Crystal record: BaAgSn (P-6m2)

This crystal was built from BaAuSn (P-6m2) by replacing Au by Ag.

Method
We optimised the atoms and lattice with plane-wave r2SCAN in our DFT code, keeping the symmetry. For comparison we relaxed it with PBEsol (our DFT code).

Computing times, on virtual CPUs of a shared AMD EPYC server
Method | k-points | One run
r2SCAN (our DFT code) | 10×10×9 | 47 s on 1 CPU
r2SCAN (VASP) | 10×10×9 | not given
PBEsol (our DFT code) | 10×10×9 | 28 s on 1 CPU
MS2 (VASP) | 10×10×9 | not given
MVS (VASP) | 10×10×9 | not given
HSE06 (our DFT code) | 8×8×7 | 44 s on 4 CPUs
One run is the wall time to compute the 3-atom cell from scratch, at fixed geometry with those k-points, plus any analysis of its bands, orbitals and charges, which differs between methods.

A machine-learned potential finds that this structure, once disturbed, distorts and gains at least 45 meV per atom. The plasma energy is the unscreened one, from the bands' slopes on the Fermi surface, which was sampled on a fine grid of its own, and not on the k-mesh. It is not the plasmon's energy, which is shifted by transitions between bands. Among metals that have been measured, Drude fits to optical data mostly come within 10% of such values for simple and noble metals. They are up to about 40% lower for transition metals and their compounds, and lower still for strongly correlated ones. The mean over directions is a root mean square, and can be far from the value in any one direction: here the values in the basal plane and along c differ by a factor of up to 1.5. The product ρλ of resistivity and mean free path follows from the Fermi surface alone, which was sampled on a fine grid of its own, and not on the k-mesh. It assumes one mean free path λ for all electrons, and gives neither ρ nor λ by itself. The smaller it is, the less resistivity a thin film's or wire's surfaces add. As a guide to real films it is rough: among metals that have been measured, fits to resistivity against thickness match it for some, and are larger for most, at times tenfold. The mean over directions is a harmonic one, and can be far from the value in any one direction: here the values in the basal plane and along c differ by a factor of up to 2.7.

Structure
The crystal is hexagonal (P-6m2). Its primitive cell in POSCAR format:
BaAgSn
1.0
4.9872 0 0
-2.4936 4.3191 0
0 0 4.397
Sn Ba Ag
1 1 1
Direct
0.6667 0.3333 0.5
0 0 0
0.3333 0.6667 0.5

Properties
Property | r2SCAN | PBEsol
Formation energy (eV/atom) | −0.540 | −0.506
Volume per atom (Å³) | 31.57 | 29.64
Drude plasma energy (mean over directions), in eV | 3.48 | 3.57
Resistivity times mean free path, ρλ (mean over directions), in 10⁻¹⁶ Ω m² | 24.9 | 24.3

It has no band gap in r2SCAN. It has none in HSE06 either.

Stability
At 0 K, PBEsol finds no imaginary vibration at the zone centre.